Relaxed structures: CsLiGeF6

Biaxial strain was applied to CsLiGeF6 in the (0001) plane. Positive strain is tensile. Indices refer to the conventional cell of the ordered crystal (P312). The atoms and the rest of the lattice relaxed, so that the only stress is the imposed one.

CsLiGeF6 (P312), relaxed in BEEF-vdW (VASP):
{"group": "P312", "cell": {"a": 5.293, "c": 6.618}, "sites": [["Cs", "1a", 0, 0, 0], ["F", "6l", 0.3984, 0.0332, 0.6602], ["Ge", "1f", "2/3", "1/3", 0.5], ["Li", "1d", "1/3", "2/3", 0.5]]}

CsLiGeF6 (P312), relaxed in WC (GPAW):
{"group": "P312", "cell": {"a": 5.256, "c": 6.416}, "sites": [["Cs", "1a", 0, 0, 0], ["F", "6l", 0.3975, 0.0358, 0.6634], ["Ge", "1f", "2/3", "1/3", 0.5], ["Li", "1d", "1/3", "2/3", 0.5]]}

CsLiGeF6 (P312), relaxed in r2SCAN+rVV10 (our DFT code):
{"group": "P312", "cell": {"a": 5.104, "c": 6.492}, "sites": [["Cs", "1a", 0, 0, 0], ["F", "6l", 0.3922, 0.0309, 0.6597], ["Ge", "1f", "2/3", "1/3", 0.5], ["Li", "1d", "1/3", "2/3", 0.5]]}

CsLiGeF6 (P312), relaxed in HISS (our DFT code):
{"group": "P312", "cell": {"a": 5.204, "c": 6.489}, "sites": [["Cs", "1a", 0, 0, 0], ["F", "6l", 0.399, 0.0377, 0.6585], ["Ge", "1f", "2/3", "1/3", 0.5], ["Li", "1d", "1/3", "2/3", 0.5]]}

CsLiGeF6 (P312), relaxed in optB88-vdW (SIESTA):
{"group": "P312", "cell": {"a": 5.199, "c": 6.446}, "sites": [["Cs", "1a", 0, 0, 0], ["F", "6l", 0.393, 0.0275, 0.6652], ["Ge", "1f", "2/3", "1/3", 0.5], ["Li", "1d", "1/3", "2/3", 0.5]]}

CsLiGeF6 (P312), -3% biaxial strain in the (0001) plane, relaxed in HSE06 (our DFT code):
{"group": "P312", "cell": {"a": 5.073, "c": 6.633}, "sites": [["Cs", "1a", 0, 0, 0], ["F", "6l", 0.3913, 0.0309, 0.657], ["Ge", "1f", "2/3", "1/3", 0.5], ["Li", "1d", "1/3", "2/3", 0.5]]}

CsLiGeF6 (P312), -3% biaxial strain in the (0001) plane, relaxed in PBEsol (our DFT code):
{"group": "P312", "cell": {"a": 5.058, "c": 6.553}, "sites": [["Cs", "1a", 0, 0, 0], ["F", "6l", 0.3886, 0.028, 0.6603], ["Ge", "1f", "2/3", "1/3", 0.5], ["Li", "1d", "1/3", "2/3", 0.5]]}

CsLiGeF6 (P312), -3% biaxial strain in the (0001) plane, relaxed in r2SCAN (our DFT code):
{"group": "P312", "cell": {"a": 5.001, "c": 6.65}, "sites": [["Cs", "1a", 0, 0, 0], ["F", "6l", 0.3862, 0.0273, 0.6569], ["Ge", "1f", "2/3", "1/3", 0.5], ["Li", "1d", "1/3", "2/3", 0.5]]}

CsLiGeF6 (P312), -3% biaxial strain in the (0001) plane, relaxed in BEEF-vdW (VASP):
{"group": "P312", "cell": {"a": 5.134, "c": 6.75}, "sites": [["Cs", "1a", 0, 0, 0], ["F", "6l", 0.3902, 0.0275, 0.6579], ["Ge", "1f", "2/3", "1/3", 0.5], ["Li", "1d", "1/3", "2/3", 0.5]]}

CsLiGeF6 (P312), -3% biaxial strain in the (0001) plane, relaxed in r2SCAN+rVV10 (our DFT code):
{"group": "P312", "cell": {"a": 4.951, "c": 6.619}, "sites": [["Cs", "1a", 0, 0, 0], ["F", "6l", 0.3834, 0.0252, 0.6576], ["Ge", "1f", "2/3", "1/3", 0.5], ["Li", "1d", "1/3", "2/3", 0.5]]}

CsLiGeF6 (P312), -3% biaxial strain in the (0001) plane, relaxed in HISS (our DFT code):
{"group": "P312", "cell": {"a": 5.048, "c": 6.608}, "sites": [["Cs", "1a", 0, 0, 0], ["F", "6l", 0.391, 0.0314, 0.6566], ["Ge", "1f", "2/3", "1/3", 0.5], ["Li", "1d", "1/3", "2/3", 0.5]]}

CsLiGeF6 (P312), -3% biaxial strain in the (0001) plane, relaxed in optB88-vdW (SIESTA):
{"group": "P312", "cell": {"a": 5.043, "c": 6.594}, "sites": [["Cs", "1a", 0, 0, 0], ["F", "6l", 0.3841, 0.0224, 0.6625], ["Ge", "1f", "2/3", "1/3", 0.5], ["Li", "1d", "1/3", "2/3", 0.5]]}

CsLiGeF6 (P312), -1.5% biaxial strain in the (0001) plane, relaxed in HSE06 (our DFT code):
{"group": "P312", "cell": {"a": 5.151, "c": 6.573}, "sites": [["Cs", "1a", 0, 0, 0], ["F", "6l", 0.3954, 0.034, 0.6579], ["Ge", "1f", "2/3", "1/3", 0.5], ["Li", "1d", "1/3", "2/3", 0.5]]}

CsLiGeF6 (P312), -1.5% biaxial strain in the (0001) plane, relaxed in PBEsol (our DFT code):
{"group": "P312", "cell": {"a": 5.136, "c": 6.489}, "sites": [["Cs", "1a", 0, 0, 0], ["F", "6l", 0.3928, 0.031, 0.6613], ["Ge", "1f", "2/3", "1/3", 0.5], ["Li", "1d", "1/3", "2/3", 0.5]]}

CsLiGeF6 (P312), -1.5% biaxial strain in the (0001) plane, relaxed in r2SCAN (our DFT code):
{"group": "P312", "cell": {"a": 5.078, "c": 6.589}, "sites": [["Cs", "1a", 0, 0, 0], ["F", "6l", 0.3906, 0.0302, 0.6578], ["Ge", "1f", "2/3", "1/3", 0.5], ["Li", "1d", "1/3", "2/3", 0.5]]}

CsLiGeF6 (P312), -1.5% biaxial strain in the (0001) plane, relaxed in BEEF-vdW (VASP):
{"group": "P312", "cell": {"a": 5.214, "c": 6.684}, "sites": [["Cs", "1a", 0, 0, 0], ["F", "6l", 0.3944, 0.0303, 0.659], ["Ge", "1f", "2/3", "1/3", 0.5], ["Li", "1d", "1/3", "2/3", 0.5]]}

CsLiGeF6 (P312), -1.5% biaxial strain in the (0001) plane, relaxed in r2SCAN+rVV10 (our DFT code):
{"group": "P312", "cell": {"a": 5.028, "c": 6.556}, "sites": [["Cs", "1a", 0, 0, 0], ["F", "6l", 0.388, 0.0279, 0.6586], ["Ge", "1f", "2/3", "1/3", 0.5], ["Li", "1d", "1/3", "2/3", 0.5]]}

CsLiGeF6 (P312), -1.5% biaxial strain in the (0001) plane, relaxed in HISS (our DFT code):
{"group": "P312", "cell": {"a": 5.126, "c": 6.549}, "sites": [["Cs", "1a", 0, 0, 0], ["F", "6l", 0.3951, 0.0345, 0.6575], ["Ge", "1f", "2/3", "1/3", 0.5], ["Li", "1d", "1/3", "2/3", 0.5]]}

CsLiGeF6 (P312), -1.5% biaxial strain in the (0001) plane, relaxed in optB88-vdW (SIESTA):
{"group": "P312", "cell": {"a": 5.121, "c": 6.522}, "sites": [["Cs", "1a", 0, 0, 0], ["F", "6l", 0.3886, 0.0249, 0.6638], ["Ge", "1f", "2/3", "1/3", 0.5], ["Li", "1d", "1/3", "2/3", 0.5]]}

CsLiGeF6 (P312), +1.5% biaxial strain in the (0001) plane, relaxed in HSE06 (our DFT code):
{"group": "P312", "cell": {"a": 5.308, "c": 6.452}, "sites": [["Cs", "1a", 0, 0, 0], ["F", "6l", 0.4029, 0.0405, 0.6601], ["Ge", "1f", "2/3", "1/3", 0.5], ["Li", "1d", "1/3", "2/3", 0.5]]}

CsLiGeF6 (P312), +1.5% biaxial strain in the (0001) plane, relaxed in PBEsol (our DFT code):
{"group": "P312", "cell": {"a": 5.292, "c": 6.361}, "sites": [["Cs", "1a", 0, 0, 0], ["F", "6l", 0.4005, 0.0373, 0.6636], ["Ge", "1f", "2/3", "1/3", 0.5], ["Li", "1d", "1/3", "2/3", 0.5]]}

CsLiGeF6 (P312), +1.5% biaxial strain in the (0001) plane, relaxed in r2SCAN (our DFT code):
{"group": "P312", "cell": {"a": 5.233, "c": 6.464}, "sites": [["Cs", "1a", 0, 0, 0], ["F", "6l", 0.3986, 0.0365, 0.6601], ["Ge", "1f", "2/3", "1/3", 0.5], ["Li", "1d", "1/3", "2/3", 0.5]]}

CsLiGeF6 (P312), +1.5% biaxial strain in the (0001) plane, relaxed in BEEF-vdW (VASP):
{"group": "P312", "cell": {"a": 5.372, "c": 6.55}, "sites": [["Cs", "1a", 0, 0, 0], ["F", "6l", 0.4021, 0.0363, 0.6614], ["Ge", "1f", "2/3", "1/3", 0.5], ["Li", "1d", "1/3", "2/3", 0.5]]}

CsLiGeF6 (P312), +1.5% biaxial strain in the (0001) plane, relaxed in r2SCAN+rVV10 (our DFT code):
{"group": "P312", "cell": {"a": 5.181, "c": 6.426}, "sites": [["Cs", "1a", 0, 0, 0], ["F", "6l", 0.3963, 0.0339, 0.661], ["Ge", "1f", "2/3", "1/3", 0.5], ["Li", "1d", "1/3", "2/3", 0.5]]}

CsLiGeF6 (P312), +1.5% biaxial strain in the (0001) plane, relaxed in HISS (our DFT code):
{"group": "P312", "cell": {"a": 5.282, "c": 6.428}, "sites": [["Cs", "1a", 0, 0, 0], ["F", "6l", 0.4027, 0.041, 0.6596], ["Ge", "1f", "2/3", "1/3", 0.5], ["Li", "1d", "1/3", "2/3", 0.5]]}

CsLiGeF6 (P312), +1.5% biaxial strain in the (0001) plane, relaxed in optB88-vdW (SIESTA):
{"group": "P312", "cell": {"a": 5.277, "c": 6.368}, "sites": [["Cs", "1a", 0, 0, 0], ["F", "6l", 0.3974, 0.0302, 0.6669], ["Ge", "1f", "2/3", "1/3", 0.5], ["Li", "1d", "1/3", "2/3", 0.5]]}

CsLiGeF6 (P312), +3% biaxial strain in the (0001) plane, relaxed in HSE06 (our DFT code):
{"group": "P312", "cell": {"a": 5.387, "c": 6.39}, "sites": [["Cs", "1a", 0, 0, 0], ["F", "6l", 0.4063, 0.0439, 0.6612], ["Ge", "1f", "2/3", "1/3", 0.5], ["Li", "1d", "1/3", "2/3", 0.5]]}

CsLiGeF6 (P312), +3% biaxial strain in the (0001) plane, relaxed in PBEsol (our DFT code):
{"group": "P312", "cell": {"a": 5.371, "c": 6.296}, "sites": [["Cs", "1a", 0, 0, 0], ["F", "6l", 0.404, 0.0407, 0.6649], ["Ge", "1f", "2/3", "1/3", 0.5], ["Li", "1d", "1/3", "2/3", 0.5]]}

CsLiGeF6 (P312), +3% biaxial strain in the (0001) plane, relaxed in r2SCAN (our DFT code):
{"group": "P312", "cell": {"a": 5.31, "c": 6.4}, "sites": [["Cs", "1a", 0, 0, 0], ["F", "6l", 0.4023, 0.0398, 0.6613], ["Ge", "1f", "2/3", "1/3", 0.5], ["Li", "1d", "1/3", "2/3", 0.5]]}

CsLiGeF6 (P312), +3% biaxial strain in the (0001) plane, relaxed in BEEF-vdW (VASP):
{"group": "P312", "cell": {"a": 5.452, "c": 6.481}, "sites": [["Cs", "1a", 0, 0, 0], ["F", "6l", 0.4056, 0.0395, 0.6627], ["Ge", "1f", "2/3", "1/3", 0.5], ["Li", "1d", "1/3", "2/3", 0.5]]}

CsLiGeF6 (P312), +3% biaxial strain in the (0001) plane, relaxed in WC (GPAW):
{"group": "P312", "cell": {"a": 5.413, "c": 6.284}, "sites": [["Cs", "1a", 0, 0, 0], ["F", "6l", 0.4047, 0.0422, 0.6659], ["Ge", "1f", "2/3", "1/3", 0.5], ["Li", "1d", "1/3", "2/3", 0.5]]}

CsLiGeF6 (P312), +3% biaxial strain in the (0001) plane, relaxed in r2SCAN+rVV10 (our DFT code):
{"group": "P312", "cell": {"a": 5.258, "c": 6.359}, "sites": [["Cs", "1a", 0, 0, 0], ["F", "6l", 0.4002, 0.0371, 0.6623], ["Ge", "1f", "2/3", "1/3", 0.5], ["Li", "1d", "1/3", "2/3", 0.5]]}

CsLiGeF6 (P312), +3% biaxial strain in the (0001) plane, relaxed in HISS (our DFT code):
{"group": "P312", "cell": {"a": 5.361, "c": 6.366}, "sites": [["Cs", "1a", 0, 0, 0], ["F", "6l", 0.4061, 0.0444, 0.6608], ["Ge", "1f", "2/3", "1/3", 0.5], ["Li", "1d", "1/3", "2/3", 0.5]]}

CsLiGeF6 (P312), +3% biaxial strain in the (0001) plane, relaxed in optB88-vdW (SIESTA):
{"group": "P312", "cell": {"a": 5.355, "c": 6.291}, "sites": [["Cs", "1a", 0, 0, 0], ["F", "6l", 0.4013, 0.0334, 0.6686], ["Ge", "1f", "2/3", "1/3", 0.5], ["Li", "1d", "1/3", "2/3", 0.5]]}

CsLiGeF6 (P312), +3% biaxial strain in the (0001) plane, other dimensions held, relaxed in HSE06 (our DFT code):
{"group": "P312", "cell": {"a": 5.387, "c": 6.513}, "sites": [["Cs", "1a", 0, 0, 0], ["F", "6l", 0.4058, 0.0443, 0.6585], ["Ge", "1f", "2/3", "1/3", 0.5], ["Li", "1d", "1/3", "2/3", 0.5]]}

CsLiGeF6 (P312), +3% biaxial strain in the (0001) plane, other dimensions held, relaxed in PBEsol (our DFT code):
{"group": "P312", "cell": {"a": 5.371, "c": 6.426}, "sites": [["Cs", "1a", 0, 0, 0], ["F", "6l", 0.4033, 0.0412, 0.662], ["Ge", "1f", "2/3", "1/3", 0.5], ["Li", "1d", "1/3", "2/3", 0.5]]}

CsLiGeF6 (P312), +3% biaxial strain in the (0001) plane, other dimensions held, relaxed in r2SCAN (our DFT code):
{"group": "P312", "cell": {"a": 5.31, "c": 6.526}, "sites": [["Cs", "1a", 0, 0, 0], ["F", "6l", 0.4016, 0.0403, 0.6585], ["Ge", "1f", "2/3", "1/3", 0.5], ["Li", "1d", "1/3", "2/3", 0.5]]}

CsLiGeF6 (P312), +3% biaxial strain in the (0001) plane, other dimensions held, relaxed in BEEF-vdW (VASP):
{"group": "P312", "cell": {"a": 5.452, "c": 6.618}, "sites": [["Cs", "1a", 0, 0, 0], ["F", "6l", 0.4049, 0.04, 0.6597], ["Ge", "1f", "2/3", "1/3", 0.5], ["Li", "1d", "1/3", "2/3", 0.5]]}

CsLiGeF6 (P312), +3% biaxial strain in the (0001) plane, other dimensions held, relaxed in r2SCAN+rVV10 (our DFT code):
{"group": "P312", "cell": {"a": 5.258, "c": 6.492}, "sites": [["Cs", "1a", 0, 0, 0], ["F", "6l", 0.3993, 0.0377, 0.6593], ["Ge", "1f", "2/3", "1/3", 0.5], ["Li", "1d", "1/3", "2/3", 0.5]]}

CsLiGeF6 (P312), +3% biaxial strain in the (0001) plane, other dimensions held, relaxed in HISS (our DFT code):
{"group": "P312", "cell": {"a": 5.361, "c": 6.488}, "sites": [["Cs", "1a", 0, 0, 0], ["F", "6l", 0.4057, 0.0448, 0.6581], ["Ge", "1f", "2/3", "1/3", 0.5], ["Li", "1d", "1/3", "2/3", 0.5]]}

CsLiGeF6 (P312), +3% biaxial strain in the (0001) plane, other dimensions held, relaxed in optB88-vdW (SIESTA):
{"group": "P312", "cell": {"a": 5.355, "c": 6.445}, "sites": [["Cs", "1a", 0, 0, 0], ["F", "6l", 0.3999, 0.0341, 0.6648], ["Ge", "1f", "2/3", "1/3", 0.5], ["Li", "1d", "1/3", "2/3", 0.5]]}
